Orthorhombic Ag2Mn2Si2O7 from first principles

The starting structure is that of Na2Zn2Si2O7 (Ama2), with Zn replaced by Mn, and Na replaced by Ag.

Method
VASP relaxed the atoms and the lattice in PBE+U, with PBE PAW potentials (O, Si, Mn_pv, Ag), a 520 eV cutoff, Gaussian smearing of 0.05 eV, U = 3.9 eV on Mn d and 2×5×5 k-points along the computed cell's own vectors. r2SCAN was run once at that geometry, with no U, from the same starting spins. The spins are collinear and spin–orbit coupling is left out, so no moment has an orbital part. An atom's moment is the part within a sphere round it, so the atoms' moments needn't add up to the cell's. In a test, such moments on V to Ni lay typically 0.2 to 0.4 μB from measured ordered moments. In a test, a search of spin orders like the one below ended with antiparallel spins for three in four known antiferromagnets, and with parallel ones for seven in eight ferromagnets.

Computing times, on virtual CPUs of a shared Intel Xeon server
Method | k-points | Work | Runs | Total CPU time
PBE+U (VASP) | 2×5×5 | 1 cell of 26 atoms, relaxed | 6 | 3.6 h
r2SCAN (VASP) | 2×5×5 | 1 cell of 26 atoms, fixed geometry | 1 | 69 min
A total includes any relaxation, mostly from another method's geometry, and further runs for band edges, spin states, other properties or references, whose cells and meshes can differ.

The PBE+U formation energy is against the pure elements, each relaxed by the same method but with no U on Mn. It includes the fitted corrections of Wang et al. (2021) that the Materials Project uses: −0.687 eV for each O and −1.668 eV for each Mn. In a test on known compounds, such values lay typically 0.05 eV per atom from measured enthalpies, and over 0.18 in one case of ten. It doesn't show whether the crystal is stable against other compounds.

Structure
The crystal is orthorhombic (Ama2). Its 26-atom cell in extended XYZ format, in Å:
26
Lattice="14.0166 0 0 0 4.9656 2.6201 0 -4.9656 2.6201" pbc="T T T"
O 5.164 0.337 3.549
O 8.852 -0.337 3.549
O 1.844 0.337 3.549
O 12.173 -0.337 3.549
O 6.093 -2.202 3.554
O 7.923 2.202 3.554
O 0.915 -2.202 3.554
O 13.102 2.202 3.554
O 5.229 -1.121 1.244
O 8.788 1.121 1.244
O 1.78 -1.121 1.244
O 12.237 1.121 1.244
O 10.512 1.779 3.208
O 3.504 -1.779 3.208
Si 5.019 -1.147 2.876
Si 8.998 1.147 2.876
Si 1.989 -1.147 2.876
Si 12.027 1.147 2.876
Mn 5.891 2.106 2.902
Mn 8.126 -2.106 2.902
Mn 1.118 2.106 2.902
Mn 12.899 -2.106 2.902
Ag 3.504 -4.644 2.78
Ag 10.512 4.644 2.78
Ag 7.008 0 0.212
Ag 0 0 0.212

Spin moments in μB, in the same order of atoms:
PBE+U: 0.02 −0.02 −0.02 0.02 0.00 0.00 0.00 0.00 0.02 −0.02 −0.02 0.02 0.00 0.00 0.01 −0.01 −0.01 0.01 4.59 −4.59 −4.59 4.59 0.00 0.00 0.00 0.00
r2SCAN: 0.04 −0.04 −0.04 0.04 0.00 0.00 0.00 0.00 0.04 −0.04 −0.04 0.04 0.00 0.00 0.01 −0.01 −0.01 0.01 4.49 −4.49 −4.49 4.49 0.00 0.00 0.00 0.00

Results
Net spin moment of the 26-atom cell: PBE+U gives 0.00 μB, r2SCAN gives 0.00 μB
Formation energy: PBE+U gives −2.170 eV/atom
Volume: PBE+U gives 14.03 Å³ per atom

In PBE+U the state given has antiparallel spins that cancel, and a gap at the computed k-points. Its spins started with sizes of 5 μB on Mn. The crystal was first relaxed from a start with parallel spins, and two other patterns of signs were then tried at that geometry. The lower lay 11 meV per atom of Mn below the first state, so it was relaxed in its turn and is the one given. The first had parallel spins, with a net moment of 20.00 μB for this cell. An order that wasn't tried may lie lower. The relaxation kept the symmetry of the atoms and their starting spins. Any distortions of under 0.02 Å were then averaged out.